TaW3Mo (Fmm2)

The starting structure is that of W (Im-3m), with 1/5 of the W replaced by Ta and 1/5 of the W replaced by Mo in one ordered arrangement.

We optimised the atoms and lattice with plane-wave r2SCAN in our DFT code, keeping the symmetry. For comparison we relaxed it with PBEsol (our DFT code) and the machine-learned potential PET-OMat-S.

Computing times, on virtual CPUs of a shared Intel Xeon (Granite Rapids) server
Method | k-points | One run
r2SCAN (our DFT code) | 14×14×14 | 91 s on 6 CPUs
r2SCAN (VASP) | 14×14×14 | not given
PBEsol (our DFT code) | 14×14×14 | 88 s on 4 CPUs
PET-OMat-S | n/a | under 1 s on 1 CPU
One run is the wall time to compute the 5-atom cell from scratch, at fixed geometry with those k-points, plus any analysis of its bands, orbitals and charges, which differs between methods.

The density of states is a broadened average over interpolated bands, and can be 20% or more from the value at the Fermi level itself.

The crystal is orthorhombic (Fmm2). Its primitive cell in extended XYZ format, in Å:
5
Lattice="1.5923 2.2618 0 -1.5923 2.2618 0 -1.5923 0 11.2464" pbc="T T T"
Mo -1.592 2.262 9.049
Ta 0 2.262 6.757
W -1.592 2.262 0.009
W -1.592 2.262 4.45
W 0 2.262 2.229

Formation energy (eV/atom): r2SCAN gives −0.053, PBEsol gives −0.054, PET-OMat-S gives −0.050
Volume per atom (Å³): r2SCAN gives 16.20, PBEsol gives 15.95, PET-OMat-S gives 16.44
Bulk modulus (GPa): PBEsol gives 289, PET-OMat-S gives 264
Density of states at E_F (states/eV per atom): r2SCAN gives 0.40, PBEsol gives 0.42
Shear modulus (GPa): PBEsol gives 131, PET-OMat-S gives 112
Debye temperature from elasticity (K): PBEsol gives 364, PET-OMat-S gives 338
Highest phonon at Γ (cm⁻¹): PBEsol gives 237, PET-OMat-S gives 225

It has no band gap in r2SCAN, and the states at the Fermi level are mainly W d and Mo d.

At 0 K, PBEsol finds no imaginary vibration at the zone centre.